Tetragonal BaSnHf2O6 from first principles

This crystal was built from BaSrHf2O6 (I-42m; itself made from SrHfO3 by substitution) by replacing Sr by Sn.

The geometry is from PBE (VASP, 520 eV cutoff) under symmetry constraints. Values from the machine-learned potential SevenNet-0 follow a separate relaxation.

Computing times, on virtual CPUs of a shared server
Method | k-points | One run
PBE (VASP) | 6×6×6 | 2.6 min on 1 CPU
SevenNet-0 | n/a | under 1 s on 1 CPU
One run is the wall time to compute the 10-atom cell from scratch, at fixed geometry with those k-points, plus any analysis of its bands, orbitals and charges, which differs between methods.

A machine-learned potential finds that this structure, once disturbed, distorts and gains at least 35 meV per atom.

The crystal is tetragonal (I-42m). Its primitive cell in fractional coordinates:
a, b, c = 5.89, 5.89, 5.89 Å; α, β, γ = 120.4°, 120.4°, 89.31°
O 0.4719 0.4719 0.4216
O 0.9497 0.5281 0
O 0.5281 0.9497 0
O 0.0503 0.0503 0.5784
O 0.5 0 0.5
O 0 0.5 0.5
Sn 0.5 0.5 0
Ba 0 0 0
Hf 0.25 0.75 0.5
Hf 0.75 0.25 0.5

Hf has 6 O at 2.09 to 2.10 Å.

At 0 K, SevenNet-0 finds it unstable, with imaginary vibration at the zone centre (down to 122i cm⁻¹).

Property | PBE | SevenNet-0
Band gap (eV) | 2.75 | n/a
Formation energy (eV/atom) | −2.924 | −2.956
Volume per atom (Å³) | 14.36 | 14.42

In PBE the gap is nearly direct; the valence edge is mainly O p and Sn s; the conduction edge is mainly Sn p.